Magnetic moments of KEuCr4As4 (P4/mmm)

The starting structure is that of RbCaFe4As4 (P4/mmm), with Ca replaced by Eu, Fe replaced by Cr, and Rb replaced by K.

VASP relaxed the atoms and the lattice in PBE+U, with PBE PAW potentials (K_sv, Cr_pv, As, Eu), a 520 eV cutoff, Gaussian smearing of 0.1 eV, U = 6 eV on Eu f and 7×7×2 k-points along the computed cell's own vectors. The spins are collinear and spin–orbit coupling is left out, so no moment has an orbital part. An atom's moment is the part within a sphere round it, so the atoms' moments needn't add up to the cell's. In a test, such moments on V to Ni lay typically 0.2 to 0.4 μB from measured ordered moments. In a test, a search of spin orders like the one below ended with antiparallel spins for three in four known antiferromagnets, and with parallel ones for seven in eight ferromagnets.

Computing times, on virtual CPUs of a shared server
Method | k-points | Work | Runs | Total CPU time
PBE+U (VASP) | 7×7×2 | 1 cell of 10 atoms, relaxed | 5 | 4.6 h
A total includes any relaxation, mostly from another method's geometry, and further runs for band edges, spin states, other properties or references, whose cells and meshes can differ.

The PBE+U formation energy is against the pure elements, each relaxed by the same method, and has no fitted corrections. In a test on known compounds, such values lay typically 0.05 eV per atom from measured enthalpies, and over 0.18 in one case of ten. It doesn't show whether the crystal is stable against other compounds.

The crystal is tetragonal (P4/mmm). Its 10-atom cell in JSON:
{"lattice_angstrom": [[4.107, 0.0, 0.0], [0.0, 4.107, 0.0], [0.0, 0.0, 12.7885]], "species": ["K", "Cr", "Cr", "Cr", "Cr", "As", "As", "As", "As", "Eu"], "fractional": [[0.5, 0.5, 0.5], [0.5, 0.0, 0.7644], [0.0, 0.5, 0.7644], [0.5, 0.0, 0.2356], [0.0, 0.5, 0.2356], [0.0, 0.0, 0.6611], [0.0, 0.0, 0.3389], [0.5, 0.5, 0.8681], [0.5, 0.5, 0.1319], [0.0, 0.0, 0.0]]}

Spin moments in μB, in the same order of atoms:
PBE+U: 0.00 2.41 2.41 2.41 2.41 −0.11 −0.11 −0.07 −0.07 −6.73

Net spin moment of the 10-atom cell: PBE+U gives 2.81 μB
Formation energy: PBE+U gives −0.344 eV/atom
Volume: PBE+U gives 21.57 Å³ per atom

In PBE+U the state given has antiparallel spins that don't cancel, and no gap or one of under 0.1 eV. Its spins started with sizes of 3 μB on Cr and 7 μB on Eu. The crystal was first relaxed from a start with the spin of Eu opposed to those of the 3d metals, and two other patterns of signs were then tried at that geometry. The first state is the one given. The nearest other had parallel spins, with a net moment of 16.97 μB for this cell, and lay 3 meV per atom of Cr or Eu above it. So small a difference leaves the true order open. The relaxation kept the symmetry of the atoms and their starting spins. Any distortions of under 0.02 Å were then averaged out.